Relaxed structures: Ba3RhC3N3

Hydrostatic pressure was applied to Ba3RhC3N3. The atoms and the lattice relaxed at each pressure.

Ba3RhC3N3 (P63/m), relaxed in r2SCAN (VASP):
{"group": "P6_3/m", "cell": {"a": 9.266, "c": 5.813}, "sites": [["Ba", "6h", 0.0687, 0.6936, 0.75], ["C", "6h", 0.1459, 0.698, 0.25], ["N", "6h", 0.0284, 0.7246, 0.25], ["Rh", "2c", "1/3", "2/3", 0.25]]}

Ba3RhC3N3 (P63/m), relaxed in PBEsol (VASP):
{"group": "P6_3/m", "cell": {"a": 9.184, "c": 5.73}, "sites": [["Ba", "6h", 0.0676, 0.692, 0.75], ["C", "6h", 0.1452, 0.698, 0.25], ["N", "6h", 0.0251, 0.7234, 0.25], ["Rh", "2c", "1/3", "2/3", 0.25]]}

Ba3RhC3N3 (P63/m), at 2 GPa, relaxed in r2SCAN (VASP):
{"group": "P6_3/m", "cell": {"a": 9.161, "c": 5.742}, "sites": [["Ba", "6h", 0.0687, 0.6941, 0.75], ["C", "6h", 0.1454, 0.6994, 0.25], ["N", "6h", 0.0288, 0.7295, 0.25], ["Rh", "2c", "1/3", "2/3", 0.25]]}

Ba3RhC3N3 (P63/m), at 2 GPa, relaxed in PBEsol (VASP):
{"group": "P6_3/m", "cell": {"a": 9.082, "c": 5.661}, "sites": [["Ba", "6h", 0.0676, 0.6925, 0.75], ["C", "6h", 0.1448, 0.6996, 0.25], ["N", "6h", 0.0259, 0.7289, 0.25], ["Rh", "2c", "1/3", "2/3", 0.25]]}

Ba3RhC3N3 (P63/m), at 4 GPa, relaxed in r2SCAN (VASP):
{"group": "P6_3/m", "cell": {"a": 9.069, "c": 5.682}, "sites": [["Ba", "6h", 0.0691, 0.6944, 0.75], ["C", "6h", 0.145, 0.7007, 0.25], ["N", "6h", 0.0294, 0.7341, 0.25], ["Rh", "2c", "1/3", "2/3", 0.25]]}

Ba3RhC3N3 (P63/m), at 4 GPa, relaxed in PBEsol (VASP):
{"group": "P6_3/m", "cell": {"a": 8.99, "c": 5.603}, "sites": [["Ba", "6h", 0.068, 0.6927, 0.75], ["C", "6h", 0.1444, 0.7011, 0.25], ["N", "6h", 0.0266, 0.734, 0.25], ["Rh", "2c", "1/3", "2/3", 0.25]]}

Ba3RhC3N3 (P63/m), at 6 GPa, relaxed in r2SCAN (VASP):
{"group": "P6_3/m", "cell": {"a": 8.984, "c": 5.63}, "sites": [["Ba", "6h", 0.0697, 0.6943, 0.75], ["C", "6h", 0.1446, 0.702, 0.25], ["N", "6h", 0.0299, 0.7385, 0.25], ["Rh", "2c", "1/3", "2/3", 0.25]]}

Ba3RhC3N3 (P63/m), at 6 GPa, relaxed in PBEsol (VASP):
{"group": "P6_3/m", "cell": {"a": 8.906, "c": 5.554}, "sites": [["Ba", "6h", 0.0687, 0.6927, 0.75], ["C", "6h", 0.1441, 0.7027, 0.25], ["N", "6h", 0.0274, 0.7388, 0.25], ["Rh", "2c", "1/3", "2/3", 0.25]]}

Ba3RhC3N3 (P63/m), at 8 GPa, relaxed in r2SCAN (VASP):
{"group": "P6_3/m", "cell": {"a": 8.904, "c": 5.586}, "sites": [["Ba", "6h", 0.0706, 0.6942, 0.75], ["C", "6h", 0.1443, 0.7035, 0.25], ["N", "6h", 0.0306, 0.7427, 0.25], ["Rh", "2c", "1/3", "2/3", 0.25]]}

Ba3RhC3N3 (P63/m), at 8 GPa, relaxed in PBEsol (VASP):
{"group": "P6_3/m", "cell": {"a": 8.825, "c": 5.511}, "sites": [["Ba", "6h", 0.0698, 0.6925, 0.75], ["C", "6h", 0.1439, 0.7044, 0.25], ["N", "6h", 0.0283, 0.7436, 0.25], ["Rh", "2c", "1/3", "2/3", 0.25]]}
